Relaxed structures: W5Mo5Ge6

One point defect at a time was put into W5Mo5Ge6: Ge vacancy (next to 5 Mo and 5 W); W-on-Mo antisite (6-fold site). The perfect cell has 32 atoms. Its lattice was held, and the atoms relaxed.

W5Mo5Ge6 (P1), relaxed in r2SCAN:
32
Lattice="-4.9165 4.9165 2.4922 4.9165 4.9165 2.4922 0 0 -9.9689" pbc="T T T"
Ge 0 0 -8.724
W 0.741 2.26 -7.486
Ge -1.664 3.265 -7.457
Mo 2.656 4.158 -7.483
Ge 0 0 -6.229
Mo 0.001 4.917 -6.231
Mo -0.759 2.261 -4.977
Ge 1.652 3.252 -5.004
W -2.656 4.175 -4.975
W 2.656 5.658 -4.977
Ge -1.652 6.581 -5.004
Mo 0.759 7.572 -4.976
Ge 0 0 -3.74
W -0.001 4.916 -3.738
W 0.741 2.26 -2.502
Ge -1.664 3.265 -2.473
Mo 2.656 4.158 -2.499
Mo -2.656 5.675 -2.501
Ge 1.664 6.568 -2.474
W -0.741 7.573 -2.5
Ge 0 0 -1.245
Mo 0.001 4.917 -1.246
Mo -0.759 2.261 0.008
Ge 1.652 3.252 -0.019
W -2.656 4.175 0.009
W 2.656 5.658 0.008
Ge -1.652 6.581 -0.019
Mo 0.759 7.572 0.008
W -0.001 4.916 1.246
Mo -2.656 5.675 2.483
Ge 1.664 6.568 2.511
W -0.741 7.573 2.485

W5Mo5Ge6 (P1), relaxed in PBEsol:
32
Lattice="-4.8965 4.8965 2.4813 4.8965 4.8965 2.4813 0 0 -9.9252" pbc="T T T"
Ge 0 0 -8.687
W 0.737 2.252 -7.453
Mo 2.647 4.147 -7.45
Ge -1.661 3.249 -7.423
Ge 0 0 -6.201
Mo 0.001 4.897 -6.203
Mo -0.749 2.25 -4.956
Ge 1.648 3.236 -4.983
W -2.645 4.159 -4.954
W 2.645 5.634 -4.955
Ge -1.648 6.557 -4.983
Mo 0.749 7.543 -4.955
Ge 0 0 -3.724
W -0.001 4.896 -3.722
W 0.737 2.252 -2.49
Ge -1.661 3.249 -2.461
Mo 2.647 4.147 -2.488
Mo -2.647 5.646 -2.489
Ge 1.661 6.544 -2.462
W -0.737 7.541 -2.488
Ge 0 0 -1.239
Mo 0.001 4.897 -1.241
Mo -0.749 2.25 0.007
Ge 1.648 3.236 -0.02
W -2.645 4.159 0.009
W 2.645 5.634 0.007
Ge -1.648 6.557 -0.02
Mo 0.749 7.543 0.007
W -0.001 4.896 1.241
Mo -2.647 5.646 2.474
Ge 1.661 6.544 2.501
W -0.737 7.541 2.474

A neutral Ge vacancy (next to 5 Mo and 5 W) in W5Mo5Ge6 (P1), 32-atom cell, relaxed in r2SCAN:
31
Lattice="-4.9165 4.9165 2.4922 4.9165 4.9165 2.4922 0 0 -9.9689" pbc="T T T"
W 0.624 2.368 -7.482
Mo 2.657 4.183 -7.478
Mo -0.097 4.841 -6.251
Ge 0.016 0.018 -6.234
Ge -4.886 4.924 -6.23
Mo -0.735 2.296 -5.003
Ge 1.676 3.299 -4.994
W -2.609 4.194 -4.996
W 2.651 5.732 -4.982
Ge -1.68 6.617 -4.999
Mo 0.787 7.522 -4.983
W -0.01 4.923 -3.735
W 0.755 2.256 -2.51
Ge -1.653 3.261 -2.459
Mo 2.66 4.18 -2.503
Mo -2.64 5.688 -2.497
Ge 1.684 6.592 -2.524
W -0.734 7.573 -2.508
Ge -4.911 4.915 -1.247
Mo 0.017 4.916 -1.242
Mo -0.768 2.271 0.039
Ge 1.658 3.21 -0.027
W -2.63 4.17 0.028
W 2.638 5.648 0.005
Ge -1.641 6.582 -0.017
Mo 0.766 7.551 0.008
Ge -4.904 4.911 1.249
W -0.085 4.809 1.273
Mo -2.592 5.587 2.481
Ge 1.632 6.544 2.54
W -0.73 7.566 2.491

A neutral Ge vacancy (next to 5 Mo and 5 W) in W5Mo5Ge6 (P1), 32-atom cell, relaxed in PBEsol:
31
Lattice="-4.8965 4.8965 2.4813 4.8965 4.8965 2.4813 0 0 -9.9252" pbc="T T T"
W 0.616 2.353 -7.447
Mo 2.65 4.175 -7.44
Ge 0.017 0.016 -6.206
Mo -0.097 4.825 -6.222
Ge -4.864 4.904 -6.203
Mo -0.727 2.282 -4.979
Ge 1.674 3.289 -4.976
W -2.596 4.174 -4.976
W 2.649 5.728 -4.96
Ge -1.678 6.595 -4.978
Mo 0.789 7.501 -4.962
W -0.008 4.906 -3.72
W 0.749 2.249 -2.498
Ge -1.652 3.246 -2.451
Mo 2.651 4.169 -2.495
Mo -2.633 5.659 -2.486
Ge 1.681 6.565 -2.504
W -0.727 7.541 -2.497
Ge -4.891 4.895 -1.242
Mo 0.015 4.893 -1.235
Mo -0.763 2.255 0.033
Ge 1.651 3.19 -0.025
W -2.619 4.15 0.028
W 2.626 5.62 0.005
Ge -1.638 6.557 -0.019
Mo 0.754 7.521 0.01
Ge -4.882 4.891 1.245
W -0.089 4.785 1.268
Mo -2.583 5.556 2.471
Ge 1.625 6.518 2.522
W -0.728 7.536 2.481

A neutral W-on-Mo antisite (6-fold site) in W5Mo5Ge6 (P1), 32-atom cell, relaxed in r2SCAN:
32
Lattice="-4.9165 4.9165 2.4922 4.9165 4.9165 2.4922 0 0 -9.9689" pbc="T T T"
Ge 0.001 0 -8.724
W 0.738 2.265 -7.482
Ge -1.669 3.261 -7.472
Mo 2.653 4.16 -7.479
Ge 0 0.002 -6.23
W 0.001 4.917 -6.231
Mo -0.756 2.265 -4.982
Ge 1.655 3.249 -4.987
W -2.652 4.179 -4.98
W 2.653 5.655 -4.981
Ge -1.656 6.585 -4.989
Mo 0.756 7.569 -4.98
W -0.001 4.917 -3.729
W 0.74 2.258 -2.498
Ge -1.666 3.264 -2.476
Mo 2.656 4.159 -2.496
Mo -2.658 5.675 -2.499
Ge 1.666 6.571 -2.476
W -0.74 7.575 -2.497
Mo 0 4.917 -1.246
Ge 4.916 4.916 -1.248
Mo -0.757 2.259 0.005
Ge 1.654 3.25 -0.016
W -2.659 4.176 0.006
W 2.657 5.656 0.004
Ge -1.653 6.582 -0.016
Mo 0.757 7.573 0.004
W -0.001 4.915 1.236
Mo -2.652 5.672 2.488
Ge 1.669 6.571 2.495
W -0.738 7.567 2.49
Ge 0 9.831 3.74

A neutral W-on-Mo antisite (6-fold site) in W5Mo5Ge6 (P1), 32-atom cell, relaxed in PBEsol:
32
Lattice="-4.8965 4.8965 2.4813 4.8965 4.8965 2.4813 0 0 -9.9252" pbc="T T T"
Ge 0.001 0 -8.686
W 0.733 2.256 -7.449
Ge -1.667 3.244 -7.44
Mo 2.645 4.151 -7.446
Ge 0 0.003 -6.202
W 0.001 4.897 -6.203
Mo -0.746 2.254 -4.961
Ge 1.652 3.231 -4.965
W -2.64 4.163 -4.959
W 2.641 5.63 -4.959
Ge -1.653 6.563 -4.966
Mo 0.745 7.54 -4.958
W -0.001 4.897 -3.712
W 0.736 2.25 -2.486
Ge -1.662 3.247 -2.464
Mo 2.647 4.149 -2.485
Mo -2.649 5.644 -2.486
Ge 1.663 6.547 -2.464
W -0.735 7.544 -2.486
Mo 0.001 4.897 -1.241
Ge 4.895 4.896 -1.243
Mo -0.747 2.248 0.005
Ge 1.651 3.233 -0.018
W -2.647 4.161 0.006
W 2.646 5.632 0.003
Ge -1.649 6.559 -0.017
Mo 0.748 7.545 0.004
W -0.001 4.895 1.23
Mo -2.643 5.641 2.478
Ge 1.666 6.548 2.483
W -0.733 7.536 2.479
Ge 0 9.791 3.724
